Relaxed structures: Na4Cr4PAs3

A uniaxial stress strained Na4Cr4PAs3 along [001]. Positive strain is tensile. Indices refer to the conventional cell of the ordered crystal (Pmm2). On the tetragonal axes of the simpler crystal in which P and As aren't told apart, [001] is of the type <001>. The atoms and the rest of the lattice relaxed, so that the only stress is the imposed one.

Na4Cr4PAs3 (Pmm2), +0.8% uniaxial strain along [001], spin-polarized, relaxed in PBEsol:
{"group": "Pmm2", "cell": {"a": 4.031, "b": 8.063, "c": 6.829}, "sites": [["As", "1c", 0.5, 0, 0.2007], ["As", "2g", 0, 0.2507, 0.8049], ["Cr", "1a", 0, 0, 0.0031], ["Cr", "1b", 0, 0.5, 0.0049], ["Cr", "2h", 0.5, 0.2529, 0.004], ["Na", "1c", 0.5, 0, 0.648], ["Na", "1d", 0.5, 0.5, 0.6434], ["Na", "2g", 0, 0.2559, 0.3533], ["P", "1d", 0.5, 0.5, 0.1756]]}

Na4Cr4PAs3 (Pmm2), +1.6% uniaxial strain along [001], spin-polarized, relaxed in PBEsol:
{"group": "Pmm2", "cell": {"a": 4.023, "b": 8.047, "c": 6.883}, "sites": [["As", "1c", 0.5, 0, 0.2003], ["As", "2g", 0, 0.2506, 0.8054], ["Cr", "1a", 0, 0, 0.0032], ["Cr", "1b", 0, 0.5, 0.0047], ["Cr", "2h", 0.5, 0.2527, 0.004], ["Na", "1c", 0.5, 0, 0.6482], ["Na", "1d", 0.5, 0.5, 0.6448], ["Na", "2g", 0, 0.2561, 0.3526], ["P", "1d", 0.5, 0.5, 0.1749]]}

Na4Cr4PAs3 (Pmm2), +2.4% uniaxial strain along [001], spin-polarized, relaxed in PBEsol:
{"group": "Pmm2", "cell": {"a": 4.015, "b": 8.03, "c": 6.937}, "sites": [["As", "1c", 0.5, 0, 0.2], ["As", "2g", 0, 0.2505, 0.8059], ["Cr", "1a", 0, 0, 0.0032], ["Cr", "1b", 0, 0.5, 0.0046], ["Cr", "2h", 0.5, 0.2526, 0.0039], ["Na", "1c", 0.5, 0, 0.6486], ["Na", "1d", 0.5, 0.5, 0.6462], ["Na", "2g", 0, 0.2564, 0.3519], ["P", "1d", 0.5, 0.5, 0.1742]]}

Na4Cr4PAs3 (Pmm2), +2.4% uniaxial strain along [001], other dimensions held, spin-polarized, relaxed in PBEsol:
{"group": "Pmm2", "cell": {"a": 4.038, "b": 8.078, "c": 6.937}, "sites": [["As", "1c", 0.5, 0, 0.1983], ["As", "2g", 0, 0.2505, 0.8074], ["Cr", "1a", 0, 0, 0.0033], ["Cr", "1b", 0, 0.5, 0.0044], ["Cr", "2h", 0.5, 0.2527, 0.0038], ["Na", "1c", 0.5, 0, 0.6495], ["Na", "1d", 0.5, 0.5, 0.6476], ["Na", "2g", 0, 0.2563, 0.351], ["P", "1d", 0.5, 0.5, 0.1723]]}
